Trigonal Rh2Ga2Ge from first principles

The starting structure is a calculated one from the Alexandria database (agm005939001).

The geometry is from r2SCAN (our DFT code, 500 eV cutoff) under symmetry constraints. Single-point runs followed with the hybrid HSE06 (our DFT code). Values from PBEsol (our DFT code) and the machine-learned potential MACE-MPA-0 follow a separate relaxation.

Computing times, on virtual CPUs of a shared AMD EPYC server
Method | k-points | One run
r2SCAN (our DFT code) | 10×10×7 | 32 s on 1 CPU
r2SCAN (VASP) | 10×10×7 | not given
PBEsol (our DFT code) | 10×10×7 | 22 s on 1 CPU
r2SCAN+D3(BJ)-ATM (our DFT code) | 10×10×7 | 19 s on 1 CPU
HSE06 (our DFT code) | 10×10×7 | 33 s on 6 CPUs
MACE-MPA-0 | n/a | under 1 s on 1 CPU
PBEsol+DMFT (w2dynamics) | 10×10×6 | not given
One run is the wall time to compute the 5-atom cell from scratch, at fixed geometry with those k-points, plus any analysis of its bands, orbitals and charges, which differs between methods. DMFT's k-points and times are for primitive cells, which can have fewer atoms, and one run covers its bands and all the iterations of its loop.

HSE06 tends to make a metal's bands too wide and its moments too large, so a GGA is often nearer to measurement. The density of states is a broadened average over interpolated bands, and can be 20% or more from the value at the Fermi level itself.

Formation energy (eV/atom): r2SCAN gives −0.507, PBEsol gives −0.513, MACE-MPA-0 gives −0.528
Volume per atom (Å³): r2SCAN gives 15.49, PBEsol gives 15.38, MACE-MPA-0 gives 16.06
Bulk modulus (GPa): PBEsol gives 158, MACE-MPA-0 gives 142
Density of states at E_F (states/eV per atom): r2SCAN gives 0.46, HSE06 gives 0.35, PBEsol gives 0.52
Shear modulus (GPa): PBEsol gives 47, MACE-MPA-0 gives 48
Debye temperature from elasticity (K): PBEsol gives 309, MACE-MPA-0 gives 311
Highest phonon at Γ (cm⁻¹): PBEsol gives 235, MACE-MPA-0 gives 217

It has no band gap in r2SCAN. It has none in HSE06 either. Dynamical mean-field theory (PBEsol+DMFT in w2dynamics; U = 4.5 eV and J = 0.67 eV on Rh d) describes the paramagnet at 600 K. Such results depend on U and J. The paramagnet is a Fermi liquid. It has a mass enhancement of 1.1 and no large unscreened d moment.

At 0 K, PBEsol finds no imaginary vibration at the zone centre.

The crystal is trigonal (P-3m1). Its primitive cell in POSCAR format:
Rh2Ga2Ge
1.0
4.137 0 0
-2.0685 3.5828 0
0 0 5.2246
Ga Ge Rh
2 1 2
Direct
0.3333 0.6667 0.6311
0.6667 0.3333 0.3689
0 0 0
0.3333 0.6667 0.1498
0.6667 0.3333 0.8502